Crystal record: LaRuPdSi2 (I-4m2)

The starting structure is a calculated one from the Open Quantum Materials Database.

How was it computed?
The geometry is from r2SCAN (our DFT code, 500 eV cutoff) under symmetry constraints. Values from PBEsol (our DFT code) follow a separate relaxation.

Computing times, on virtual CPUs of a shared AMD EPYC server
Method | k-points | One run
r2SCAN (our DFT code) | 9×9×9 | 51 s on 1 CPU
PBEsol (our DFT code) | 9×9×9 | 29 s on 1 CPU
r2SCAN+SOC (our DFT code) | 9×9×9 | 87 s on 1 CPU
OFR2 (VASP) | 9×9×9 | not given
HSE06 (our DFT code) | 7×7×7 | 75 s on 2 CPUs
HSE12 (our DFT code) | 7×7×7 | 89 s on 2 CPUs
PBEsol+DMFT (w2dynamics) | 12×12×12 | not given
One run is the wall time to compute the 5-atom cell from scratch, at fixed geometry with those k-points, plus any analysis of its bands, orbitals and charges, which differs between methods. DMFT's k-points and times are for primitive cells, which can have fewer atoms, and one run covers its bands and all the iterations of its loop.

The plasma energy is the unscreened one, from the bands' slopes on the Fermi surface, which was sampled on a fine grid of its own, and not on the k-mesh. It is not the plasmon's energy, which is shifted by transitions between bands. Among metals that have been measured, Drude fits to optical data mostly come within 10% of such values for simple and noble metals. They are up to about 40% lower for transition metals and their compounds, and lower still for strongly correlated ones. The mean over directions is a root mean square. The resistivity is only the part that phonons cause in a perfect, ordered crystal, by the Boltzmann equation with harmonic phonons and no thermal expansion. In tests, half of 74 compounds measured 1.1 to 2 times r2SCAN's value, or 1.2 to 2.1 times PBEsol's, in part from their defects. A quarter measured more, carbides often several times as much, and a few about a third less than was computed. The mean over directions is the inverse of the mean conductivity, and is near a polycrystal's value.

Where are the atoms?
The crystal is tetragonal (I-4m2). Its primitive cell in POSCAR format:
LaRuPdSi2
1.0
0 -4.1432 0
-4.1432 0 0
2.0716 -2.0716 -5.2061
Si Ru Pd La
2 1 1 1
Direct
0.372 0.628 0.2559
0.628 0.372 0.7441
0.25 0.25 0.5
0.75 0.75 0.5
0 0 0

What is known of its stability?
At 0 K, r2SCAN finds no imaginary vibration in a supercell of 320 atoms.

What does the calculation predict?
Method | Formation energy (eV/atom) | Volume per atom (Å³) | Resistivity from phonons at 300 K (mean over directions), in μΩ cm | Drude plasma energy (mean over directions), in eV
r2SCAN | −0.912 | 17.87 | 25.4 | 3.94
PBEsol | −0.911 | 17.39 | 28.9 | 3.89

It has no band gap in r2SCAN. It has none in HSE06 or HSE12 either. Dynamical mean-field theory (PBEsol+DMFT in w2dynamics; U = 5.1 eV and J = 0.7 eV on Pd d; U = 4.7 eV and J = 0.62 eV on Ru d; no 4f states) describes the paramagnet at 600 K. Such results depend on U and J. The paramagnet is a Fermi liquid. It has a mass enhancement of 1.1 and no large unscreened d moment.